Relaxed structures: Ni3In2Sb2

Biaxial strain was applied to Ni3In2Sb2 in the (001) plane. Positive strain is tensile. Indices refer to the conventional cell of the ordered crystal (C2/m). The atoms and the rest of the lattice relaxed, so that the only stress is the imposed one.

Ni3In2Sb2 (C2/m), -1.5% biaxial strain in the (001) plane, relaxed in r2SCAN (VASP):
{"group": "C2/m", "cell": {"a": 12.181, "b": 4.042, "c": 5.156, "beta": 101.91}, "sites": [["In", "4i", 0.0744, 0.5, 0.3024], ["Ni", "2a", 0, 0, 0], ["Ni", "4i", 0.2243, 0, 0.327], ["Sb", "4i", 0.1686, 0, 0.8046]]}

Ni3In2Sb2 (C2/m), -1.5% biaxial strain in the (001) plane, relaxed in PBEsol (VASP):
{"group": "C2/m", "cell": {"a": 12.054, "b": 4.018, "c": 5.15, "beta": 102.73}, "sites": [["In", "4i", 0.0737, 0.5, 0.3022], ["Ni", "2a", 0, 0, 0], ["Ni", "4i", 0.2237, 0, 0.3274], ["Sb", "4i", 0.1678, 0, 0.8028]]}

Ni3In2Sb2 (C2/m), +1.5% biaxial strain in the (001) plane, relaxed in r2SCAN (VASP):
{"group": "C2/m", "cell": {"a": 12.554, "b": 4.165, "c": 5.009, "beta": 101.69}, "sites": [["In", "4i", 0.0772, 0.5, 0.3014], ["Ni", "2a", 0, 0, 0], ["Ni", "4i", 0.2255, 0, 0.3278], ["Sb", "4i", 0.1682, 0, 0.8031]]}

Ni3In2Sb2 (C2/m), +1.5% biaxial strain in the (001) plane, relaxed in PBEsol (VASP):
{"group": "C2/m", "cell": {"a": 12.421, "b": 4.141, "c": 5.001, "beta": 102.41}, "sites": [["In", "4i", 0.0766, 0.5, 0.3006], ["Ni", "2a", 0, 0, 0], ["Ni", "4i", 0.2248, 0, 0.3285], ["Sb", "4i", 0.1674, 0, 0.8015]]}

Ni3In2Sb2 (C2/m), +3% biaxial strain in the (001) plane, relaxed in r2SCAN (VASP):
{"group": "C2/m", "cell": {"a": 12.74, "b": 4.227, "c": 4.956, "beta": 101.71}, "sites": [["In", "4i", 0.0785, 0.5, 0.3006], ["Ni", "2a", 0, 0, 0], ["Ni", "4i", 0.2268, 0, 0.3289], ["Sb", "4i", 0.168, 0, 0.8028]]}

Ni3In2Sb2 (C2/m), +3% biaxial strain in the (001) plane, relaxed in PBEsol (VASP):
{"group": "C2/m", "cell": {"a": 12.605, "b": 4.202, "c": 4.943, "beta": 102.4}, "sites": [["In", "4i", 0.0779, 0.5, 0.2997], ["Ni", "2a", 0, 0, 0], ["Ni", "4i", 0.2258, 0, 0.3295], ["Sb", "4i", 0.1671, 0, 0.8011]]}

Ni3In2Sb2 (C2/m), +3% biaxial strain in the (001) plane, other dimensions held, relaxed in r2SCAN (VASP):
{"group": "C2/m", "cell": {"a": 12.738, "b": 4.227, "c": 5.087, "beta": 102.13}, "sites": [["In", "4i", 0.0788, 0.5, 0.2984], ["Ni", "2a", 0, 0, 0], ["Ni", "4i", 0.2274, 0, 0.328], ["Sb", "4i", 0.1684, 0, 0.8042]]}

Ni3In2Sb2 (C2/m), +3% biaxial strain in the (001) plane, other dimensions held, relaxed in PBEsol (VASP):
{"group": "C2/m", "cell": {"a": 12.605, "b": 4.202, "c": 5.082, "beta": 102.92}, "sites": [["In", "4i", 0.0783, 0.5, 0.2977], ["Ni", "2a", 0, 0, 0], ["Ni", "4i", 0.2265, 0, 0.3288], ["Sb", "4i", 0.1675, 0, 0.8025]]}
